Relaxed structures: ZrTiZnGa

In ZrTiZnGa, one Zr atom in 8 was replaced by Sc, V or Nb. All runs used one cell of 32 atoms, in which the atoms and the lattice relaxed.

ZrTiZnGa (I-4m2), relaxed in HSE06:
{"group": "I-4m2", "cell": {"a": 4.194, "c": 7.749}, "sites": [["Ga", "2c", 0, 0.5, 0.25], ["Ti", "2b", 0, 0, 0.5], ["Zn", "2d", 0, 0.5, 0.75], ["Zr", "2a", 0, 0, 0]]}

ZrTiZnGa (I-4m2), relaxed in HSE12s:
{"group": "I-4m2", "cell": {"a": 4.2, "c": 7.789}, "sites": [["Ga", "2c", 0, 0.5, 0.25], ["Ti", "2b", 0, 0, 0.5], ["Zn", "2d", 0, 0.5, 0.75], ["Zr", "2a", 0, 0, 0]]}

Sc substituting for Zr in ZrTiZnGa (I-4m2), 1 in 8, relaxed in r2SCAN:
{"group": "I-4m2", "cell": {"a": 8.396, "c": 15.343}, "sites": [["Ga", "8i", 0, 0.2478, 0.1247], ["Ga", "8i", 0, 0.2501, 0.6249], ["Sc", "2a", 0, 0, 0], ["Ti", "2c", 0, 0.5, 0.25], ["Ti", "2d", 0, 0.5, 0.75], ["Ti", "4e", 0, 0, 0.2517], ["Ti", "8g", 0.2491, 0.2491, 0.5], ["Zn", "8i", 0, 0.247, 0.8753], ["Zn", "8i", 0, 0.25, 0.3752], ["Zr", "2b", 0, 0, 0.5], ["Zr", "4f", 0, 0.5, 0.5], ["Zr", "8h", 0.2499, 0.2501, 0.25]]}

Sc substituting for Zr in ZrTiZnGa (I-4m2), 1 in 8, relaxed in PBEsol:
{"group": "I-4m2", "cell": {"a": 8.3, "c": 15.293}, "sites": [["Ga", "8i", 0, 0.248, 0.1247], ["Ga", "8i", 0, 0.2503, 0.6249], ["Sc", "2a", 0, 0, 0], ["Ti", "2c", 0, 0.5, 0.25], ["Ti", "2d", 0, 0.5, 0.75], ["Ti", "4e", 0, 0, 0.2516], ["Ti", "8g", 0.2493, 0.2493, 0.5], ["Zn", "8i", 0, 0.2473, 0.8753], ["Zn", "8i", 0, 0.2502, 0.3752], ["Zr", "2b", 0, 0, 0.5], ["Zr", "4f", 0, 0.5, 0], ["Zr", "8h", 0.2499, 0.2501, 0.25]]}

Sc substituting for Zr in ZrTiZnGa (I-4m2), 1 in 8, relaxed in HSE06:
{"group": "I-4m2", "cell": {"a": 8.409, "c": 15.42}, "sites": [["Ga", "8i", 0, 0.2482, 0.1247], ["Ga", "8i", 0, 0.2498, 0.6249], ["Sc", "2a", 0, 0, 0], ["Ti", "2c", 0, 0.5, 0.25], ["Ti", "2d", 0, 0.5, 0.75], ["Ti", "4e", 0, 0, 0.2521], ["Ti", "8g", 0.2489, 0.2489, 0.5], ["Zn", "8i", 0, 0.2469, 0.8751], ["Zn", "8i", 0, 0.2501, 0.3753], ["Zr", "2b", 0, 0, 0.5], ["Zr", "4f", 0, 0.5, 0.5004], ["Zr", "8h", 0.2498, 0.2502, 0.25]]}

Sc substituting for Zr in ZrTiZnGa (I-4m2), 1 in 8, relaxed in HSE12s:
{"group": "I-4m2", "cell": {"a": 8.418, "c": 15.516}, "sites": [["Ga", "8i", 0, 0.2486, 0.1247], ["Ga", "8i", 0, 0.2498, 0.6249], ["Sc", "2a", 0, 0, 0], ["Ti", "2c", 0, 0.5, 0.25], ["Ti", "2d", 0, 0.5, 0.75], ["Ti", "4e", 0, 0, 0.252], ["Ti", "8g", 0.2487, 0.2487, 0.5], ["Zn", "8i", 0, 0.247, 0.8751], ["Zn", "8i", 0, 0.2505, 0.3753], ["Zr", "2b", 0, 0, 0.5], ["Zr", "4f", 0, 0.5, 0.5006], ["Zr", "8h", 0.2499, 0.2501, 0.25]]}

V substituting for Zr in ZrTiZnGa (I-4m2), 1 in 8, relaxed in r2SCAN:
{"group": "I-4m2", "cell": {"a": 8.281, "c": 15.496}, "sites": [["Ga", "8i", 0, 0.2389, 0.1231], ["Ga", "8i", 0, 0.2499, 0.6237], ["Ti", "2c", 0, 0.5, 0.25], ["Ti", "2d", 0, 0.5, 0.75], ["Ti", "4e", 0, 0, 0.2522], ["Ti", "8g", 0.2408, 0.2408, 0], ["V", "2a", 0, 0, 0], ["Zn", "8i", 0, 0.2392, 0.8767], ["Zn", "8i", 0, 0.2498, 0.376], ["Zr", "2b", 0, 0, 0.5], ["Zr", "4f", 0, 0.5, 0.0001], ["Zr", "8h", 0.2499, 0.2501, 0.25]]}

V substituting for Zr in ZrTiZnGa (I-4m2), 1 in 8, relaxed in PBEsol:
{"group": "I-4m2", "cell": {"a": 8.179, "c": 15.482}, "sites": [["Ga", "8i", 0, 0.239, 0.1231], ["Ga", "8i", 0, 0.2503, 0.6238], ["Ti", "2c", 0, 0.5, 0.25], ["Ti", "2d", 0, 0.5, 0.75], ["Ti", "4e", 0, 0, 0.2527], ["Ti", "8g", 0.2415, 0.2415, 0], ["V", "2a", 0, 0, 0], ["Zn", "8i", 0, 0.2397, 0.8767], ["Zn", "8i", 0, 0.2502, 0.376], ["Zr", "2b", 0, 0, 0.5], ["Zr", "4f", 0, 0.5, 0.0002], ["Zr", "8h", 0.2498, 0.2502, 0.25]]}

V substituting for Zr in ZrTiZnGa (I-4m2), 1 in 8, relaxed in HSE06:
{"group": "I-4m2", "cell": {"a": 8.296, "c": 15.559}, "sites": [["Ga", "8i", 0, 0.2405, 0.1233], ["Ga", "8i", 0, 0.2496, 0.6237], ["Ti", "2c", 0, 0.5, 0.25], ["Ti", "2d", 0, 0.5, 0.75], ["Ti", "4e", 0, 0, 0.2508], ["Ti", "8g", 0.2391, 0.2391, 0], ["V", "2a", 0, 0, 0], ["Zn", "8i", 0, 0.2409, 0.8764], ["Zn", "8i", 0, 0.2495, 0.376], ["Zr", "2b", 0, 0, 0.5], ["Zr", "4f", 0, 0.5, 0.5001], ["Zr", "8h", 0.2498, 0.2502, 0.25]]}

V substituting for Zr in ZrTiZnGa (I-4m2), 1 in 8, relaxed in HSE12s:
{"group": "I-4m2", "cell": {"a": 8.315, "c": 15.6}, "sites": [["Ga", "8i", 0, 0.2406, 0.1233], ["Ga", "8i", 0, 0.2497, 0.6238], ["Ti", "2c", 0, 0.5, 0.25], ["Ti", "2d", 0, 0.5, 0.75], ["Ti", "4e", 0, 0, 0.2501], ["Ti", "8g", 0.2393, 0.2393, 0], ["V", "2a", 0, 0, 0], ["Zn", "8i", 0, 0.2416, 0.8764], ["Zn", "8i", 0, 0.2494, 0.376], ["Zr", "2b", 0, 0, 0.5], ["Zr", "4f", 0, 0.5, 0], ["Zr", "8h", 0.2496, 0.2504, 0.25]]}

Nb substituting for Zr in ZrTiZnGa (I-4m2), 1 in 8, relaxed in r2SCAN:
{"group": "I-4m2", "cell": {"a": 8.312, "c": 15.515}, "sites": [["Ga", "8i", 0, 0.2453, 0.1243], ["Ga", "8i", 0, 0.2496, 0.6243], ["Nb", "2a", 0, 0, 0], ["Ti", "2c", 0, 0.5, 0.25], ["Ti", "2d", 0, 0.5, 0.75], ["Ti", "4e", 0, 0, 0.2495], ["Ti", "8g", 0.2445, 0.2445, 0], ["Zn", "8i", 0, 0.2458, 0.8756], ["Zn", "8i", 0, 0.2496, 0.3755], ["Zr", "2b", 0, 0, 0.5], ["Zr", "4f", 0, 0.5, 0.0001], ["Zr", "8h", 0.25, 0.25, 0.75]]}

Nb substituting for Zr in ZrTiZnGa (I-4m2), 1 in 8, relaxed in PBEsol:
{"group": "I-4m2", "cell": {"a": 8.211, "c": 15.494}, "sites": [["Ga", "8i", 0, 0.2454, 0.1243], ["Ga", "8i", 0, 0.2498, 0.6244], ["Nb", "2a", 0, 0, 0], ["Ti", "2c", 0, 0.5, 0.25], ["Ti", "2d", 0, 0.5, 0.75], ["Ti", "4e", 0, 0, 0.2499], ["Ti", "8g", 0.245, 0.245, 0], ["Zn", "8i", 0, 0.2459, 0.8757], ["Zn", "8i", 0, 0.2498, 0.3754], ["Zr", "2b", 0, 0, 0.5], ["Zr", "4f", 0, 0.5, 0.0001], ["Zr", "8h", 0.25, 0.25, 0.25]]}

Nb substituting for Zr in ZrTiZnGa (I-4m2), 1 in 8, relaxed in HSE06:
{"group": "I-4m2", "cell": {"a": 8.322, "c": 15.587}, "sites": [["Ga", "8i", 0, 0.2455, 0.1244], ["Ga", "8i", 0, 0.2496, 0.6243], ["Nb", "2a", 0, 0, 0], ["Ti", "2c", 0, 0.5, 0.25], ["Ti", "2d", 0, 0.5, 0.75], ["Ti", "4e", 0, 0, 0.2486], ["Ti", "8g", 0.2435, 0.2435, 0], ["Zn", "8i", 0, 0.2463, 0.8756], ["Zn", "8i", 0, 0.2493, 0.3754], ["Zr", "2b", 0, 0, 0.5], ["Zr", "4f", 0, 0.5, 0.0001], ["Zr", "8h", 0.25, 0.25, 0.75]]}

Nb substituting for Zr in ZrTiZnGa (I-4m2), 1 in 8, relaxed in HSE12s:
{"group": "I-4m2", "cell": {"a": 8.337, "c": 15.635}, "sites": [["Ga", "8i", 0, 0.245, 0.1242], ["Ga", "8i", 0, 0.2498, 0.6243], ["Nb", "2a", 0, 0, 0], ["Ti", "2c", 0, 0.5, 0.25], ["Ti", "2d", 0, 0.5, 0.75], ["Ti", "4e", 0, 0, 0.2486], ["Ti", "8g", 0.2436, 0.2436, 0], ["Zn", "8i", 0, 0.2463, 0.8758], ["Zn", "8i", 0, 0.2492, 0.3754], ["Zr", "2b", 0, 0, 0.5], ["Zr", "4f", 0, 0.5, 0.0002], ["Zr", "8h", 0.2499, 0.2501, 0.25]]}
